Ta2WMo2 (R-3m)

Ta2WMo2 was modelled from Ti2WMo2 (R-3m; itself made from Mo by substitution) by replacing Ti by Ta.

How was it computed?
Structure relaxed by PBEsol in a DFT program. Relaxed separately: the machine-learned potential PET-MAD-S 1.6.

Computing times, on virtual CPUs of a shared Intel Xeon (Granite Rapids) server
Method | k-points | One run
PBEsol | 10×10×10 | 48 s on 1 CPU
r2SCAN | 10×10×10 | 1.8 min on 2 CPUs
PET-MAD-S 1.6 | n/a | under 1 s on 1 CPU
One run is the wall time to compute the 5-atom cell from scratch, at fixed geometry with those k-points, plus any analysis of its bands, orbitals and charges, which differs between methods.

The plasma energy is the unscreened one, from the bands' slopes on the Fermi surface, which was sampled on a fine grid of its own, and not on the k-mesh. It is not the plasmon's energy, which is shifted by transitions between bands. Among metals that have been measured, Drude fits to optical data mostly come within 10% of such values for simple and noble metals. They are up to about 40% lower for transition metals and their compounds, and lower still for strongly correlated ones. The mean over directions is a root mean square. Spin-orbit coupling can matter with Ta and W: in tests on metals with 5d elements, it lowered the plasma energy by 5% typically and 17% at most. The resistivity is only the part that phonons cause in a perfect, ordered crystal, by the Boltzmann equation with harmonic phonons and no thermal expansion. In tests, half of 39 compounds measured 1.2 to 2 times PBEsol's, in part from their defects. A third measured more, carbides often several times as much, and a few somewhat less. Spin-orbit coupling is left out, and can matter with Ta or W: in tests with Ta, W, Re, Ir and Pt, leaving it out put the resistivity 4 to 36% low. The mean over directions is the inverse of the mean conductivity, and is near a polycrystal's value.

What does the calculation predict?
Formation energy (eV/atom): PBEsol gives −0.138, PET-MAD-S 1.6 gives −0.104
Volume per atom (Å³): PBEsol gives 16.24, PET-MAD-S 1.6 gives 16.59
Resistivity from phonons at 300 K (mean over directions), in μΩ cm: PBEsol gives 5.3
Drude plasma energy (mean over directions), in eV: PBEsol gives 6.44

It has no band gap in PBEsol, and the states at the Fermi level are mainly Ta d and Mo d.

What is known of its stability?
At 0 K, PBEsol finds no imaginary vibration in a supercell of 135 atoms.

Where are the atoms?
The crystal is trigonal, R-3m (No. 166, hexagonal axes), with a = 4.502 Å, c = 13.876 Å. Its sites are Ta 6c (0, 0, 0.3970); Mo 6c (0, 0, 0.1962); W 3a (0, 0, 0).